Relaxed structures: Pt3Pd

Films of Pt3Pd were cut with (0001) or (10-10) faces. Each has the bulk's composition, and bare surfaces. The in-plane lattice was held at the bulk's, and all atoms relaxed.

Pt3Pd (P63/mmc), relaxed in PBEsol:
{"group": "P6_3/mmc", "cell": {"a": 5.455, "c": 4.644}, "sites": [["Pd", "2c", "1/3", "2/3", 0.25], ["Pt", "6h", 0.1663, 0.3327, 0.75]]}

Pt3Pd (P63/mmc), relaxed in r2SCAN+D3(BJ)-ATM:
{"group": "P6_3/mmc", "cell": {"a": 5.467, "c": 4.684}, "sites": [["Pd", "2c", "1/3", "2/3", 0.25], ["Pt", "6h", 0.1663, 0.3325, 0.75]]}

The (0001) surface of Pt3Pd (P63/mmc), 9.3 Å film, relaxed in r2SCAN:
16
Lattice="5.4776 0 0 -2.7388 4.7437 0 0 0 19.9664" pbc="T T F"
Pd 0 3.162 6.396
Pt 1.376 0.794 6.51
Pt 4.102 0.794 6.51
Pt 2.739 3.155 6.51
Pt 0 1.578 8.811
Pt -1.372 3.955 8.811
Pt 1.372 3.955 8.811
Pd 2.739 1.581 8.858
Pd 0 3.162 11.108
Pt 1.367 0.789 11.156
Pt 4.111 0.789 11.156
Pt 2.739 3.165 11.156
Pt 0 1.589 13.456
Pt -1.363 3.949 13.456
Pt 1.363 3.949 13.456
Pd 2.739 1.581 13.571

The (0001) surface of Pt3Pd (P63/mmc), 9.3 Å film, relaxed in PBEsol:
16
Lattice="5.4553 0 0 -2.7276 4.7244 0 0 0 19.9664" pbc="T T F"
Pd 0 3.15 6.449
Pt 1.369 0.79 6.546
Pt 4.086 0.79 6.546
Pt 2.728 3.144 6.546
Pt 0 1.573 8.828
Pt -1.365 3.938 8.828
Pt 1.365 3.938 8.828
Pd 2.728 1.575 8.862
Pt 1.362 0.787 11.138
Pt 4.093 0.787 11.138
Pd 0 3.15 11.105
Pt 2.728 3.151 11.138
Pt 0 1.581 13.42
Pt -1.359 3.934 13.42
Pt 1.359 3.934 13.42
Pd 2.728 1.575 13.518

The (0001) surface of Pt3Pd (P63/mmc), 9.3 Å film, relaxed in r2SCAN+D3(BJ)-ATM:
16
Lattice="5.4667 0 0 -2.7334 4.7343 0 0 0 19.9664" pbc="T T F"
Pd 0 3.156 6.405
Pt 1.373 0.793 6.517
Pt 4.094 0.793 6.517
Pt 2.733 3.149 6.517
Pt 0 1.575 8.815
Pt -1.369 3.947 8.815
Pt 1.369 3.947 8.815
Pd 2.733 1.578 8.86
Pd 0 3.156 11.107
Pt 1.364 0.788 11.151
Pt 4.102 0.788 11.151
Pt 2.733 3.159 11.151
Pt 0 1.585 13.45
Pt -1.361 3.942 13.45
Pt 1.361 3.942 13.45
Pd 2.733 1.578 13.561

The (10-10) surface of Pt3Pd (P63/mmc), 9.4 Å film, relaxed in r2SCAN:
16
Lattice="4.6973 0 0 0 5.4776 0 0 0 20.8737" pbc="T T F"
Pd 1.174 0 6.859
Pt 3.523 1.397 6.923
Pt 1.174 2.739 6.917
Pt 3.523 4.08 6.923
Pd 3.523 0 9.25
Pt 1.174 1.374 9.258
Pt 3.523 2.739 9.33
Pt 1.174 4.104 9.258
Pt 1.174 0 11.543
Pt 3.523 1.365 11.616
Pd 1.174 2.739 11.624
Pt 3.523 4.112 11.616
Pt 3.523 0 13.957
Pt 1.174 1.341 13.95
Pd 3.523 2.739 14.014
Pt 1.174 4.136 13.95

The (10-10) surface of Pt3Pd (P63/mmc), 9.4 Å film, relaxed in PBEsol:
16
Lattice="4.6436 0 0 0 5.4553 0 0 0 20.8737" pbc="T T F"
Pd 1.161 0 6.89
Pt 3.483 1.386 6.95
Pt 1.161 2.728 6.933
Pt 3.483 4.069 6.95
Pd 3.483 0 9.269
Pt 1.161 1.367 9.262
Pt 3.483 2.728 9.327
Pt 1.161 4.088 9.262
Pt 1.161 0 11.547
Pt 3.483 1.36 11.612
Pd 1.161 2.728 11.605
Pt 3.483 4.095 11.612
Pt 3.483 0 13.941
Pt 1.161 1.342 13.924
Pt 1.161 4.114 13.924
Pd 3.483 2.728 13.984

The (10-10) surface of Pt3Pd (P63/mmc), 9.4 Å film, relaxed in r2SCAN+D3(BJ)-ATM:
16
Lattice="4.6855 0 0 0 5.4667 0 0 0 20.8737" pbc="T T F"
Pd 1.171 0 6.866
Pt 3.514 1.393 6.929
Pt 1.171 2.733 6.922
Pt 3.514 4.074 6.929
Pd 3.514 0 9.254
Pt 1.171 1.371 9.26
Pt 3.514 2.733 9.331
Pt 1.171 4.096 9.26
Pt 1.171 0 11.542
Pt 3.514 1.363 11.613
Pd 1.171 2.733 11.619
Pt 3.514 4.104 11.613
Pt 1.171 1.34 13.945
Pt 1.171 4.127 13.945
Pt 3.514 0 13.952
Pd 3.514 2.733 14.008
